Relaxed structures: CsCu2I3

One point defect at a time was put into CsCu2I3: I vacancy (4-fold site); Cs interstitial. The perfect cell has 24 atoms. Its lattice was held, and the atoms relaxed.

CsCu2I3 (Cmcm), relaxed in PBE (VASP):
{"group": "Cmcm", "cell": {"a": 10.201, "b": 13.734, "c": 6.424}, "sites": [["Cs", "4c", 0, 0.3363, 0.25], ["Cu", "8e", 0.1298, 0, 0], ["I", "4c", 0, 0.1225, 0.75], ["I", "8g", 0.2257, 0.3894, 0.75]]}

A neutral I vacancy (4-fold site) in CsCu2I3 (Cmcm), 24-atom cell, spin-polarized, relaxed in PBE (VASP):
{"group": "Imm2", "cell": {"a": 10.201, "b": 12.847, "c": 13.734}, "sites": [["Cs", "2a", 0, 0, 0.6937], ["Cs", "2b", 0, 0.5, 0.6669], ["Cs", "4d", 0, 0.252, 0.3395], ["Cu", "8e", 0.1208, 0.4045, 0.9884], ["Cu", "8e", 0.1283, 0.1353, 0.0035], ["I", "2a", 0, 0, 0.119], ["I", "4c", 0.2171, 0.5, 0.4115], ["I", "4c", 0.2184, 0, 0.3669], ["I", "4d", 0, 0.251, 0.8735], ["I", "8e", 0.2427, 0.2795, 0.1119]]}

A neutral Cs interstitial in CsCu2I3 (Cmcm), 24-atom cell, relaxed in PBE (VASP):
25
Lattice="10.201 0 0 -5.1005 -6.867 -6.4237 5.1005 6.867 -6.4237" pbc="T T T"
I 3.154 1.318 -11.015
I 7.047 1.318 -11.015
Cs 5.101 -1.874 -10.662
Cu 1.197 -0.175 -10.45
Cu 9.004 -0.175 -10.45
I 10.201 0.957 -8.268
Cs 5.101 2.981 -7.877
Cs 0 -4.244 -7.537
I 3.04 -1.689 -7.347
I 7.161 -1.689 -7.347
Cu -3.87 -6.64 -6.425
Cu 3.87 -6.64 -6.425
Cu 1.331 -0.143 -6.191
Cu 8.87 -0.143 -6.191
I 2.198 2.076 -5.141
I 8.003 2.076 -5.141
Cs 5.101 0.091 -4.653
Cs 5.101 -3.565 -4.644
I 0 -1.818 -4.574
I 5.101 4.388 -4.311
Cu 1.333 0.219 -3.492
Cu 8.868 0.219 -3.492
I 10.201 1.84 -1.79
I 2.882 -1.043 -1.705
I 7.319 -1.043 -1.705
